Relaxed structures: Y4CuZn2Ga

Films of Y4CuZn2Ga with (11-20) faces were cut to different thicknesses. Each has the bulk's composition, and bare surfaces. Indices refer to the conventional cell of the ordered crystal (R-3m). On the cubic axes of the simpler crystal in which Cu and Ga aren't told apart, (11-20) is of the type {110}. The in-plane lattice was held at the bulk's, and all atoms relaxed.

Y4CuZn2Ga (R-3m), relaxed in PBEsol:
{"group": "R-3m", "cell": {"a": 4.946, "c": 24.286}, "sites": [["Cu", "3a", 0, 0, 0], ["Ga", "3b", 0, 0, 0.5], ["Y", "6c", 0, 0, 0.1232], ["Y", "6c", 0, 0, 0.3732], ["Zn", "6c", 0, 0, 0.2491]]}

The (11-20) surface of Y4CuZn2Ga (R-3m), 4.9 Å film, relaxed in r2SCAN:
16
Lattice="8.6849 -0.0025 0 -2.886 8.1808 0 0 0 15.4732" pbc="T T F"
Y 7.225 1.076 6.438
Y 4.369 3.101 6.371
Y 1.43 5.077 6.371
Y -1.426 7.102 6.438
Ga 4.342 -0.001 6.585
Zn 1.513 2.011 6.703
Zn 4.286 6.167 6.703
Cu -1.443 4.09 6.969
Cu 0 0 8.504
Zn 5.729 2.076 8.77
Zn 0.07 6.102 8.77
Ga 2.899 4.089 8.888
Y 0.017 3.012 9.035
Y 5.782 5.166 9.035
Y 2.873 0.986 9.103
Y 2.926 7.192 9.103

The (11-20) surface of Y4CuZn2Ga (R-3m), 4.9 Å film, relaxed in PBEsol:
16
Lattice="8.5843 0 0 -2.8503 8.0795 0 0 0 15.4732" pbc="T T F"
Y 7.145 1.074 6.441
Y 4.325 3.078 6.356
Y 1.409 5.001 6.356
Y -1.411 7.006 6.441
Ga 4.292 0 6.635
Zn 1.517 1.973 6.734
Zn 4.218 6.107 6.734
Cu -1.425 4.04 6.977
Cu 0 0 8.496
Zn 5.643 2.067 8.739
Zn 0.091 6.013 8.739
Ga 2.867 4.04 8.838
Y 0.014 2.966 9.032
Y 5.72 5.114 9.032
Y 2.834 0.962 9.118
Y 2.9 7.118 9.118

The (11-20) surface of Y4CuZn2Ga (R-3m), 7.4 Å film, relaxed in r2SCAN:
24
Lattice="8.6849 -0.0025 0 -2.886 8.1808 0 0 0 17.9465" pbc="T T F"
Ga 4.342 -0.001 6.406
Y 7.247 1.037 6.497
Zn 1.513 2.015 6.493
Y 4.368 3.083 6.482
Y 1.431 5.096 6.482
Zn 4.286 6.163 6.493
Y -1.448 7.141 6.497
Cu -1.443 4.09 6.885
Cu 0 0 8.973
Y 2.891 0.961 8.973
Zn 5.864 2.148 8.973
Y 0.034 2.978 8.973
Ga 2.899 4.089 8.973
Y 5.765 5.2 8.973
Zn -0.065 6.03 8.973
Y 2.908 7.218 8.973
Cu -1.443 4.09 11.061
Y 7.247 1.037 11.449
Y -1.448 7.141 11.449
Ga 4.342 -0.001 11.54
Zn 1.513 2.015 11.454
Y 4.368 3.083 11.464
Y 1.431 5.096 11.464
Zn 4.286 6.163 11.454

The (11-20) surface of Y4CuZn2Ga (R-3m), 7.4 Å film, relaxed in PBEsol:
24
Lattice="8.5843 0 0 -2.8503 8.0795 0 0 0 17.9465" pbc="T T F"
Ga 4.292 0 6.452
Y 7.17 1.033 6.528
Zn 1.513 1.983 6.526
Y 4.327 3.055 6.518
Y 1.407 5.025 6.518
Zn 4.222 6.096 6.526
Y -1.436 7.046 6.528
Cu -1.425 4.04 6.903
Cu 0 0 8.973
Y 2.859 0.951 8.973
Zn 5.782 2.112 8.973
Y 0.034 2.943 8.973
Ga 2.867 4.04 8.973
Y 5.7 5.137 8.973
Zn -0.048 5.968 8.973
Y 2.875 7.128 8.973
Cu -1.425 4.04 11.044
Y 7.17 1.033 11.419
Zn 1.513 1.983 11.42
Y 4.327 3.055 11.429
Y 1.407 5.025 11.429
Zn 4.222 6.096 11.42
Y -1.436 7.046 11.419
Ga 4.292 0 11.495

The (11-20) surface of Y4CuZn2Ga (R-3m), 9.9 Å film, relaxed in r2SCAN:
32
Lattice="8.6849 -0.0025 0 -2.886 8.1808 0 0 0 20.4197" pbc="T T F"
Ga 4.342 -0.001 6.431
Y 4.381 3.06 6.417
Y 1.417 5.119 6.417
Y 7.238 1.017 6.467
Y -1.439 7.161 6.467
Zn 1.514 2.023 6.565
Zn 4.285 6.156 6.565
Cu -1.443 4.09 6.832
Cu 0 0 8.828
Zn 5.806 2.096 8.859
Ga 2.899 4.089 8.863
Zn -0.007 6.082 8.859
Y -0.011 3.017 8.994
Y 5.81 5.162 8.994
Y 2.87 0.977 9.053
Y 2.929 7.201 9.053
Y 7.253 1.071 11.426
Y 4.372 3.111 11.367
Y 1.427 5.067 11.367
Y -1.454 7.107 11.426
Ga 4.342 -0.001 11.557
Zn 1.436 1.992 11.56
Cu -1.443 4.09 11.592
Zn 4.363 6.186 11.56
Cu 0 0 13.588
Zn 5.728 2.065 13.855
Zn 0.071 6.113 13.855
Y 2.86 1.028 14.003
Y 0.004 3.071 13.953
Ga 2.899 4.089 13.989
Y 5.795 5.108 13.953
Y 2.938 7.15 14.003

The (11-20) surface of Y4CuZn2Ga (R-3m), 9.9 Å film, relaxed in PBEsol:
32
Lattice="8.5843 0 0 -2.8503 8.0795 0 0 0 20.4197" pbc="T T F"
Y 4.335 3.04 6.449
Y 1.399 5.039 6.449
Ga 4.292 0 6.531
Y 7.166 1.02 6.497
Y -1.432 7.06 6.497
Zn 1.515 1.985 6.625
Zn 4.219 6.094 6.625
Cu -1.425 4.04 6.876
Cu 0 0 8.788
Zn 5.718 2.059 8.848
Zn 0.016 6.021 8.848
Ga 2.867 4.04 8.866
Y -0.008 2.982 9.018
Y 5.742 5.098 9.018
Y 2.832 0.965 9.084
Y 2.902 7.115 9.084
Y 4.327 3.075 11.335
Y 1.407 5.005 11.335
Y 7.167 1.058 11.402
Y -1.433 7.022 11.402
Ga 4.292 0 11.554
Zn 1.441 1.981 11.572
Cu -1.425 4.04 11.632
Zn 4.293 6.098 11.572
Cu 0 0 13.543
Zn 5.644 2.054 13.795
Zn 0.09 6.025 13.795
Y -0.006 3.02 13.923
Ga 2.867 4.04 13.889
Y 5.741 5.059 13.923
Y 2.824 1 13.971
Y 2.91 7.08 13.971

The (11-20) surface of Y4CuZn2Ga (R-3m), 12.4 Å film, relaxed in r2SCAN:
40
Lattice="8.6849 -0.0025 0 -2.886 8.1808 0 0 0 22.893" pbc="T T F"
Ga 4.342 -0.001 6.427
Y 7.23 1.049 6.429
Y -1.431 7.129 6.429
Zn 1.483 2.01 6.514
Y 4.355 3.078 6.456
Y 1.444 5.1 6.456
Zn 4.316 6.168 6.514
Cu -1.443 4.09 6.8
Cu 0 0 8.693
Zn 5.831 2.09 8.89
Ga 2.899 4.089 8.942
Zn -0.032 6.088 8.89
Y 2.853 0.981 8.993
Y -0.019 3.019 8.955
Y 5.818 5.16 8.955
Y 2.946 7.197 8.993
Ga 4.342 -0.001 11.446
Y 7.279 1.038 11.446
Zn 1.502 2.079 11.446
Y 4.4 3.078 11.446
Cu -1.443 4.09 11.446
Y 1.399 5.1 11.446
Zn 4.297 6.099 11.446
Y -1.48 7.14 11.446
Y 2.853 0.981 13.9
Y -0.019 3.019 13.938
Y 5.818 5.16 13.938
Y 2.946 7.197 13.9
Zn 5.831 2.09 14.003
Ga 2.899 4.089 13.951
Zn -0.032 6.088 14.003
Cu 0 0 14.2
Cu -1.443 4.09 16.093
Zn 1.483 2.01 16.379
Y 4.355 3.078 16.437
Y 1.444 5.1 16.437
Zn 4.316 6.168 16.379
Ga 4.342 -0.001 16.466
Y 7.23 1.049 16.464
Y -1.431 7.129 16.464

The (11-20) surface of Y4CuZn2Ga (R-3m), 12.4 Å film, relaxed in PBEsol:
40
Lattice="8.5843 0 0 -2.8503 8.0795 0 0 0 22.893" pbc="T T F"
Ga 4.292 0 6.507
Y 7.152 1.051 6.481
Y 4.308 3.055 6.515
Y 1.426 5.024 6.515
Y -1.418 7.029 6.481
Zn 1.482 1.973 6.577
Zn 4.252 6.107 6.577
Cu -1.425 4.04 6.867
Cu 0 0 8.706
Zn 5.748 2.056 8.914
Zn -0.014 6.024 8.914
Y 2.821 0.968 9.024
Y -0.017 2.979 8.996
Ga 2.867 4.04 8.973
Y 5.751 5.1 8.996
Y 2.913 7.111 9.024
Ga 4.292 0 11.446
Y 7.189 1.02 11.446
Zn 1.513 2.057 11.446
Y 4.352 3.038 11.446
Cu -1.425 4.04 11.446
Y 1.382 5.042 11.446
Zn 4.222 6.022 11.446
Y -1.454 7.059 11.446
Y 2.821 0.968 13.869
Y -0.017 2.979 13.897
Ga 2.867 4.04 13.92
Y 5.751 5.1 13.897
Y 2.913 7.111 13.869
Zn 5.748 2.056 13.979
Zn -0.014 6.024 13.979
Cu 0 0 14.187
Cu -1.425 4.04 16.026
Zn 1.482 1.973 16.316
Zn 4.252 6.107 16.316
Ga 4.292 0 16.386
Y 7.152 1.051 16.412
Y 4.308 3.055 16.378
Y 1.426 5.024 16.378
Y -1.418 7.029 16.412
